LaNiGe (P-6m2)

The starting structure is a calculated one from the Open Quantum Materials Database.

r2SCAN: meta-GGA DFT (our DFT code), gave the structure
HSE06: hybrid DFT (our DFT code), relaxed for itself

Computing times, on virtual CPUs of a shared AMD EPYC server
Method | k-points | One run
r2SCAN (our DFT code) | 10×10×9 | 30 s on 1 CPU
r2SCAN (our DFT code, second run) | 10×10×9 | 18 s on 1 CPU
HSE06 (our DFT code) | 8×8×7 | 43 s on 2 CPUs
HISS+SOC (our DFT code) | 8×8×7 | 1.8 min on 8 CPUs
RPA@r2SCAN (VASP) | n/a | not given
PBEsol+DMFT (w2dynamics) | 18×18×14 | not given
One run is the wall time to compute the 3-atom cell from scratch, at fixed geometry with those k-points, plus any analysis of its bands, orbitals and charges, which differs between methods. The RPA's time for a cell covers about twenty starts of its program, on the primitive cell and several k-meshes, which count as one run. DMFT's k-points and times are for primitive cells, which can have fewer atoms, and one run covers its bands and all the iterations of its loop.

The properties listed below are for a state with no moment on Ni. The plasma energy is the unscreened one, from the bands' slopes on the Fermi surface, which was sampled on a fine grid of its own, and not on the k-mesh. It is not the plasmon's energy, which is shifted by transitions between bands. Among metals that have been measured, Drude fits to optical data mostly come within 10% of such values for simple and noble metals. They are up to about 40% lower for transition metals and their compounds, and lower still for strongly correlated ones. The mean over directions is a root mean square, and can be far from the value in any one direction: here the values in the basal plane and along c differ by a factor of up to 2.2. The product ρλ of resistivity and mean free path follows from the Fermi surface alone, which was sampled on a fine grid of its own, and not on the k-mesh. It assumes one mean free path λ for all electrons, and gives neither ρ nor λ by itself. The smaller it is, the less resistivity a thin film's or wire's surfaces add. As a guide to real films it is rough: among metals that have been measured, fits to resistivity against thickness match it for some, and are larger for most, at times tenfold. The mean over directions is a harmonic one, and can be far from the value in any one direction: here the values in the basal plane and along c differ by a factor of up to 3.2. HSE06 tends to make a metal's bands too wide and its moments too large, so a GGA is often nearer to measurement.

The crystal is hexagonal (P-6m2). Its primitive cell in POSCAR format:
LaNiGe
1.0
4.1294 0 0
-2.0647 3.5761 0
0 0 4.3203
Ni Ge La
1 1 1
Direct
0.3333 0.6667 0.5
0.6667 0.3333 0.5
0 0 0

Method | Formation energy (eV/atom) | Volume per atom (Å³) | Drude plasma energy (mean over directions), in eV | Resistivity times mean free path, ρλ (mean over directions), in 10⁻¹⁶ Ω m²
r2SCAN | −0.747 | 21.27 | 3.95 | 13.8
HSE06 | −0.757 | 21.25 | n/a | n/a

It has no band gap in r2SCAN, and the states at the Fermi level are mainly Ni d and Ge p. It has none in HSE06 or HISS+SOC either. Dynamical mean-field theory (PBEsol+DMFT in w2dynamics; U = 8.5 eV and J = 0.93 eV on Ni d; no 4f states) describes the paramagnet at 600 K. Such results depend on U and J. The paramagnet is a Fermi liquid. It has a mass enhancement of 1.2 and no large unscreened d moment.

A sample of this composition has been made, with a cell that fits I41md (Pöttgen et al., 2020).

At 0 K, PBEsol in our DFT code finds no imaginary vibration in a supercell of 144 atoms. The RPA's numerical error is about 5 meV per atom in a crystal with a clear gap and 15 in one without, or at times three times that, so it doesn't resolve smaller differences. Its formation energies count from magnetic elements whose own energies can be 0.1 to 0.2 eV per atom off. In RPA@r2SCAN (VASP), at the r2SCAN geometry, this crystal's formation energy from the elements is −0.689 eV/atom.